Relaxed structures: Hg3STe2

Films of Hg3STe2 with (100) faces were cut to different thicknesses. Each has the bulk's composition, and bare surfaces. Indices refer to the conventional cell of the ordered crystal (Imm2). On the cubic axes of the simpler crystal in which S and Te aren't told apart, (100) is of the type {110}. The in-plane lattice was held at the bulk's, and all atoms relaxed.

Hg3STe2 (Imm2), relaxed in optPBE-vdW (VASP):
{"group": "Imm2", "cell": {"a": 4.592, "b": 13.804, "c": 6.405}, "sites": [["Hg", "2a", 0, 0, 0.0038], ["Hg", "4d", 0, 0.3503, 0.035], ["S", "2b", 0, 0.5, 0.2818], ["Te", "4d", 0, 0.1676, 0.2691]]}

Hg3STe2 (Imm2), relaxed in r2SCAN+D4 (our DFT code):
{"group": "Imm2", "cell": {"a": 4.488, "b": 13.487, "c": 6.279}, "sites": [["Hg", "2a", 0, 0, 0.9987], ["Hg", "4d", 0, 0.3484, 0.0377], ["S", "2b", 0, 0.5, 0.2803], ["Te", "4d", 0, 0.1663, 0.2697]]}

The (100) surface of Hg3STe2 (Imm2), 4.5 Å film, relaxed in r2SCAN (our DFT code):
12
Lattice="6.3091 0 0 0 13.5415 0 0 0 15.2305" pbc="T T F"
Te 1.652 4.458 6.113
Te 1.652 9.083 6.113
S 1.658 0 6.576
Hg 2.866 6.771 7.108
Hg 2.73 2.169 7.308
Hg 2.73 11.372 7.308
Hg 5.885 4.601 7.922
Hg 5.885 8.94 7.922
Hg 6.021 0 8.122
S 4.812 6.771 8.654
Te 4.806 2.313 9.117
Te 4.806 11.229 9.117

The (100) surface of Hg3STe2 (Imm2), 4.5 Å film, relaxed in PBEsol (our DFT code):
12
Lattice="6.2567 0 0 0 13.4068 0 0 0 15.2305" pbc="T T F"
Te 1.637 4.417 6.128
Te 1.637 8.99 6.128
S 1.64 0 6.566
Hg 2.85 6.703 7.114
Hg 2.707 2.142 7.304
Hg 2.707 11.265 7.304
Hg 5.835 4.561 7.927
Hg 5.835 8.845 7.927
Hg 5.978 0 8.116
S 4.769 6.703 8.664
Te 4.765 2.287 9.103
Te 4.765 11.12 9.103

The (100) surface of Hg3STe2 (Imm2), 4.5 Å film, relaxed in optPBE-vdW (VASP):
12
Lattice="6.4058 0 0 0 13.8038 0 0 0 15.2305" pbc="T T F"
Te 1.668 4.548 6.069
Te 1.668 9.256 6.069
S 1.673 0 6.519
Hg 2.917 6.902 7.099
Hg 2.783 2.211 7.286
Hg 2.783 11.592 7.286
Hg 5.986 4.69 7.944
Hg 5.986 9.113 7.944
Hg 6.12 0 8.131
S 4.876 6.902 8.711
Te 4.871 2.354 9.162
Te 4.871 11.45 9.162

The (100) surface of Hg3STe2 (Imm2), 4.5 Å film, relaxed in r2SCAN+D4 (our DFT code):
12
Lattice="6.279 0 0 0 13.4877 0 0 0 15.2305" pbc="T T F"
Te 1.641 4.439 6.1
Te 1.641 9.049 6.1
S 1.646 0 6.565
Hg 2.855 6.744 7.106
Hg 2.721 2.162 7.308
Hg 2.721 11.326 7.308
Hg 5.861 4.582 7.922
Hg 5.861 8.906 7.922
Hg 5.994 0 8.125
S 4.786 6.744 8.666
Te 4.78 2.305 9.131
Te 4.78 11.183 9.131

The (100) surface of Hg3STe2 (Imm2), 4.5 Å film, relaxed in LDA (CP2K):
12
Lattice="6.2151 0 0 0 13.3211 0 0 0 15.2305" pbc="T T F"
Te 1.626 4.399 6.135
Te 1.626 8.922 6.135
S 1.631 0 6.521
Hg 2.843 6.661 7.154
Hg 2.683 2.118 7.292
Hg 2.683 11.203 7.292
Hg 5.791 4.542 7.939
Hg 5.791 8.779 7.939
Hg 5.95 0 8.077
S 4.739 6.661 8.709
Te 4.733 2.262 9.095
Te 4.733 11.059 9.095

The (100) surface of Hg3STe2 (Imm2), 6.7 Å film, relaxed in r2SCAN (our DFT code):
18
Lattice="6.3091 0 0 0 13.5415 0 0 0 17.4609" pbc="T T F"
Te 1.457 4.567 6.222
Te 1.457 8.974 6.222
S 1.428 0 6.483
Hg 2.604 2.144 6.938
Hg 2.604 11.397 6.938
Hg 2.967 6.771 7.032
Hg 0.137 0 8.73
Te 4.762 2.291 8.73
Hg 0.168 4.643 8.73
S 4.835 6.771 8.73
Hg 0.168 8.899 8.73
Te 4.762 11.251 8.73
Hg 2.967 6.771 10.429
Hg 2.604 2.144 10.522
Hg 2.604 11.397 10.522
S 1.428 0 10.978
Te 1.457 4.567 11.239
Te 1.457 8.974 11.239

The (100) surface of Hg3STe2 (Imm2), 6.7 Å film, relaxed in PBEsol (our DFT code):
18
Lattice="6.2567 0 0 0 13.4068 0 0 0 17.4609" pbc="T T F"
Te 1.44 4.52 6.249
Te 1.44 8.887 6.249
S 1.418 0 6.492
Hg 2.591 2.123 6.961
Hg 2.591 11.283 6.961
Hg 2.933 6.703 7.056
Hg 0.171 0 8.73
Te 4.735 2.257 8.73
Hg 0.135 4.596 8.73
S 4.798 6.703 8.73
Hg 0.135 8.811 8.73
Te 4.735 11.15 8.73
Hg 2.933 6.703 10.404
Hg 2.591 2.123 10.5
Hg 2.591 11.283 10.5
S 1.418 0 10.969
Te 1.44 4.52 11.212
Te 1.44 8.887 11.212

The (100) surface of Hg3STe2 (Imm2), 6.7 Å film, relaxed in optPBE-vdW (VASP):
18
Lattice="6.4058 0 0 0 13.8038 0 0 0 17.4609" pbc="T T F"
Te 1.466 4.652 6.161
Te 1.466 9.152 6.161
S 1.419 0 6.425
Hg 2.659 2.175 6.88
Hg 2.659 11.629 6.88
Hg 3.025 6.902 6.971
Hg 0.124 0 8.73
Te 4.83 2.342 8.73
Hg 0.199 4.733 8.73
S 4.908 6.902 8.73
Hg 0.199 9.071 8.73
Te 4.83 11.462 8.73
Hg 3.025 6.902 10.49
Hg 2.659 2.175 10.581
Hg 2.659 11.629 10.581
S 1.419 0 11.036
Te 1.466 4.652 11.3
Te 1.466 9.152 11.3

The (100) surface of Hg3STe2 (Imm2), 6.7 Å film, relaxed in r2SCAN+D4 (our DFT code):
18
Lattice="6.279 0 0 0 13.4877 0 0 0 17.4609" pbc="T T F"
Te 1.443 4.551 6.216
Te 1.443 8.937 6.216
S 1.409 0 6.478
Hg 2.594 2.135 6.939
Hg 2.594 11.353 6.939
Hg 2.959 6.744 7.031
Hg 0.134 0 8.73
Te 4.74 2.288 8.73
Hg 0.183 4.629 8.73
S 4.815 6.744 8.73
Hg 0.183 8.859 8.73
Te 4.74 11.199 8.73
Hg 2.959 6.744 10.43
Hg 2.594 2.135 10.522
Hg 2.594 11.353 10.522
S 1.409 0 10.982
Te 1.443 4.551 11.245
Te 1.443 8.937 11.245

The (100) surface of Hg3STe2 (Imm2), 6.7 Å film, relaxed in LDA (CP2K):
18
Lattice="6.2151 0 0 0 13.3211 0 0 0 17.4609" pbc="T T F"
Te 1.425 4.49 6.255
Te 1.425 8.831 6.255
S 1.392 0 6.49
Hg 2.573 2.101 6.98
Hg 2.573 11.221 6.98
Hg 2.916 6.661 7.077
Hg 0.202 0 8.73
Te 4.714 2.239 8.73
Hg 0.127 4.572 8.73
S 4.779 6.661 8.73
Hg 0.127 8.749 8.73
Te 4.714 11.082 8.73
Hg 2.916 6.661 10.384
Hg 2.573 2.101 10.481
Hg 2.573 11.221 10.481
S 1.392 0 10.971
Te 1.425 4.49 11.206
Te 1.425 8.831 11.206

The (100) surface of Hg3STe2 (Imm2), 8.9 Å film, relaxed in r2SCAN (our DFT code):
24
Lattice="6.3091 0 0 0 13.5415 0 0 0 19.6914" pbc="T T F"
Te 1.57 4.522 6.116
Te 1.57 9.019 6.116
S 1.627 0 6.416
Hg 2.676 2.177 7.147
Hg 2.676 11.365 7.147
Hg 2.864 6.771 7.186
Hg 6.202 0 8.187
Hg 6.035 4.676 8.176
Hg 6.035 8.865 8.176
S 4.734 6.771 8.84
Te 4.757 2.264 8.963
Te 4.757 11.278 8.963
Te 1.603 4.507 10.729
Te 1.603 9.035 10.729
S 1.58 0 10.851
Hg 2.881 2.095 11.515
Hg 3.048 6.771 11.504
Hg 2.881 11.447 11.515
Hg 6.018 0 12.505
Hg 5.831 4.594 12.544
Hg 5.831 8.947 12.544
S 4.781 6.771 13.275
Te 4.725 2.248 13.575
Te 4.725 11.293 13.575

The (100) surface of Hg3STe2 (Imm2), 8.9 Å film, relaxed in PBEsol (our DFT code):
24
Lattice="6.2567 0 0 0 13.4068 0 0 0 19.6914" pbc="T T F"
Te 1.521 4.492 6.176
Te 1.521 8.915 6.176
S 1.558 0 6.465
Hg 2.63 2.149 7.136
Hg 2.63 11.258 7.136
Hg 2.841 6.703 7.219
Hg 6.063 4.64 8.336
Hg 6.063 8.767 8.336
Hg 6.241 0 8.383
S 4.675 6.703 8.888
Te 4.693 2.245 8.951
Te 4.693 11.162 8.951
Te 1.565 4.458 10.741
Te 1.565 8.948 10.741
S 1.546 0 10.804
Hg 3.112 6.703 11.308
Hg 2.934 2.064 11.356
Hg 2.934 11.343 11.356
Hg 5.969 0 12.473
Hg 5.758 4.555 12.556
Hg 5.758 8.852 12.556
S 4.686 6.703 13.226
Te 4.649 2.211 13.516
Te 4.649 11.195 13.516

The (100) surface of Hg3STe2 (Imm2), 8.9 Å film, relaxed in optPBE-vdW (VASP):
24
Lattice="6.4058 0 0 0 13.8038 0 0 0 19.6914" pbc="T T F"
Te 1.594 4.596 6.02
Te 1.594 9.207 6.02
S 1.65 0 6.332
Hg 2.744 2.214 7.101
Hg 2.906 6.902 7.101
Hg 2.744 11.59 7.101
Hg 6.282 0 8.135
Hg 6.11 4.763 8.107
Hg 6.11 9.041 8.107
S 4.799 6.902 8.814
Te 4.835 2.31 8.978
Te 4.835 11.494 8.978
Te 1.632 4.592 10.713
Te 1.632 9.212 10.713
S 1.596 0 10.877
Hg 2.908 2.139 11.585
Hg 3.079 6.902 11.557
Hg 2.908 11.665 11.585
Hg 6.109 0 12.59
Hg 5.947 4.688 12.59
Hg 5.947 9.115 12.59
S 4.853 6.902 13.359
Te 4.797 2.306 13.671
Te 4.797 11.498 13.671

The (100) surface of Hg3STe2 (Imm2), 8.9 Å film, relaxed in r2SCAN+D4 (our DFT code):
24
Lattice="6.279 0 0 0 13.4877 0 0 0 19.6914" pbc="T T F"
Te 1.556 4.503 6.121
Te 1.556 8.985 6.121
S 1.616 0 6.422
Hg 2.665 2.168 7.165
Hg 2.844 6.744 7.201
Hg 2.665 11.319 7.165
Hg 6.188 0 8.217
Hg 6.012 4.661 8.194
Hg 6.012 8.827 8.194
S 4.703 6.744 8.864
Te 4.735 2.255 8.983
Te 4.735 11.233 8.983
Te 1.596 4.489 10.709
Te 1.596 8.998 10.709
S 1.564 0 10.828
Hg 2.872 2.083 11.498
Hg 3.049 6.744 11.475
Hg 2.872 11.405 11.498
Hg 5.984 0 12.49
Hg 5.805 4.576 12.527
Hg 5.805 8.912 12.527
S 4.755 6.744 13.27
Te 4.695 2.241 13.571
Te 4.695 11.247 13.571

The (100) surface of Hg3STe2 (Imm2), 8.9 Å film, relaxed in LDA (CP2K):
24
Lattice="6.2151 0 0 0 13.3211 0 0 0 19.6914" pbc="T T F"
Te 1.492 4.47 6.199
Te 1.492 8.851 6.199
S 1.516 0 6.456
Hg 2.596 2.121 7.133
Hg 2.596 11.2 7.133
Hg 2.818 6.661 7.252
Hg 6.047 4.613 8.402
Hg 6.047 8.708 8.402
Hg 0.049 0 8.45
Te 4.66 2.224 8.934
S 4.641 6.661 8.919
Te 4.66 11.097 8.934
S 1.533 0 10.772
Te 1.552 4.437 10.757
Te 1.552 8.884 10.757
Hg 3.156 6.661 11.241
Hg 2.939 2.048 11.29
Hg 2.939 11.273 11.29
Hg 5.926 0 12.44
Hg 5.703 4.539 12.558
Hg 5.703 8.782 12.558
S 4.624 6.661 13.235
Te 4.599 2.191 13.492
Te 4.599 11.13 13.492

The (100) surface of Hg3STe2 (Imm2), 11.2 Å film, relaxed in r2SCAN (our DFT code):
30
Lattice="6.3091 0 0 0 13.5415 0 0 0 21.9219" pbc="T T F"
Te 1.451 4.585 6.166
Te 1.451 8.956 6.166
S 1.365 0 6.512
Hg 2.518 2.158 6.953
Hg 2.518 11.384 6.953
Hg 2.88 6.771 7.161
Hg 6.249 4.646 8.53
Hg 6.249 8.895 8.53
Te 4.702 2.25 8.692
Te 4.702 11.291 8.692
Hg 0.134 0 8.769
S 4.742 6.771 8.817
S 1.544 0 10.961
Hg 3.015 2.156 10.961
Te 1.475 4.547 10.961
Hg 3.235 6.771 10.961
Te 1.475 8.994 10.961
Hg 3.015 11.385 10.961
S 4.742 6.771 13.105
Hg 0.134 0 13.153
Te 4.702 2.25 13.23
Te 4.702 11.291 13.23
Hg 6.249 4.646 13.392
Hg 6.249 8.895 13.392
Hg 2.88 6.771 14.761
Hg 2.518 2.158 14.969
Hg 2.518 11.384 14.969
S 1.365 0 15.41
Te 1.451 4.585 15.756
Te 1.451 8.956 15.756

The (100) surface of Hg3STe2 (Imm2), 11.2 Å film, relaxed in PBEsol (our DFT code):
30
Lattice="6.2567 0 0 0 13.4068 0 0 0 21.9219" pbc="T T F"
Te 1.435 4.536 6.216
Te 1.435 8.87 6.216
S 1.357 0 6.541
Hg 2.511 2.133 6.996
Hg 2.511 11.274 6.996
Hg 2.851 6.703 7.197
Hg 6.192 4.605 8.564
Hg 6.192 8.802 8.564
Te 4.667 2.23 8.727
Te 4.667 11.177 8.727
Hg 0.132 0 8.774
S 4.704 6.703 8.838
S 1.516 0 10.961
Hg 2.972 2.122 10.961
Te 1.465 4.502 10.961
Hg 3.217 6.703 10.961
Te 1.465 8.905 10.961
Hg 2.972 11.285 10.961
Hg 0.132 0 13.148
S 4.704 6.703 13.084
Te 4.667 2.23 13.195
Te 4.667 11.177 13.195
Hg 6.192 4.605 13.358
Hg 6.192 8.802 13.358
Hg 2.851 6.703 14.725
Hg 2.511 2.133 14.926
Hg 2.511 11.274 14.926
S 1.357 0 15.381
Te 1.435 4.536 15.706
Te 1.435 8.87 15.706

The (100) surface of Hg3STe2 (Imm2), 11.2 Å film, relaxed in optPBE-vdW (VASP):
30
Lattice="6.4058 0 0 0 13.8038 0 0 0 21.9219" pbc="T T F"
Te 1.469 4.67 6.055
Te 1.469 9.134 6.055
S 1.359 0 6.411
Hg 2.577 2.188 6.849
Hg 2.577 11.615 6.849
Hg 2.94 6.902 7.055
Hg 6.349 4.734 8.466
Hg 6.349 9.069 8.466
Hg 0.138 0 8.738
Te 4.774 2.294 8.652
Te 4.774 11.51 8.652
S 4.813 6.902 8.778
S 1.578 0 10.961
Hg 3.059 2.22 10.961
Te 1.476 4.635 10.961
Hg 3.259 6.902 10.961
Te 1.476 9.168 10.961
Hg 3.059 11.583 10.961
S 4.813 6.902 13.144
Hg 0.138 0 13.184
Te 4.774 2.294 13.27
Te 4.774 11.51 13.27
Hg 6.349 4.734 13.456
Hg 6.349 9.069 13.456
Hg 2.94 6.902 14.866
Hg 2.577 2.188 15.072
Hg 2.577 11.615 15.072
S 1.359 0 15.511
Te 1.469 4.67 15.867
Te 1.469 9.134 15.867

The (100) surface of Hg3STe2 (Imm2), 11.2 Å film, relaxed in r2SCAN+D4 (our DFT code):
30
Lattice="6.279 0 0 0 13.4877 0 0 0 21.9219" pbc="T T F"
Te 1.438 4.568 6.168
Te 1.438 8.919 6.168
S 1.346 0 6.514
Hg 2.506 2.148 6.963
Hg 2.506 11.339 6.963
Hg 2.868 6.744 7.17
Hg 6.224 4.629 8.534
Hg 6.224 8.859 8.534
Te 4.681 2.242 8.7
Te 4.681 11.246 8.7
Hg 0.139 0 8.781
S 4.721 6.744 8.826
S 1.541 0 10.961
Hg 3.002 2.153 10.961
Te 1.465 4.531 10.961
Hg 3.224 6.744 10.961
Te 1.465 8.957 10.961
Hg 3.002 11.335 10.961
Hg 0.139 0 13.141
S 4.721 6.744 13.096
Te 4.681 2.242 13.222
Te 4.681 11.246 13.222
Hg 6.224 4.629 13.387
Hg 6.224 8.859 13.387
Hg 2.868 6.744 14.751
Hg 2.506 2.148 14.959
Hg 2.506 11.339 14.959
S 1.346 0 15.408
Te 1.438 4.568 15.754
Te 1.438 8.919 15.754

The (100) surface of Hg3STe2 (Imm2), 11.2 Å film, relaxed in LDA (CP2K):
30
Lattice="6.2151 0 0 0 13.3211 0 0 0 21.9219" pbc="T T F"
Te 1.417 4.505 6.235
Te 1.417 8.816 6.235
S 1.324 0 6.552
Hg 2.488 2.107 7.028
Hg 2.488 11.214 7.028
Hg 2.828 6.661 7.223
Hg 6.154 4.583 8.588
Hg 6.154 8.738 8.588
Te 4.642 2.216 8.74
Te 4.642 11.105 8.74
Hg 0.145 0 8.79
S 4.677 6.661 8.852
S 1.506 0 10.961
Hg 2.956 2.101 10.961
Te 1.465 4.476 10.961
Hg 3.22 6.661 10.961
Te 1.465 8.845 10.961
Hg 2.956 11.22 10.961
Hg 0.145 0 13.132
S 4.677 6.661 13.07
Te 4.642 2.216 13.182
Te 4.642 11.105 13.182
Hg 6.154 4.583 13.334
Hg 6.154 8.738 13.334
Hg 2.828 6.661 14.699
Hg 2.488 2.107 14.894
Hg 2.488 11.214 14.894
S 1.324 0 15.369
Te 1.417 4.505 15.687
Te 1.417 8.816 15.687
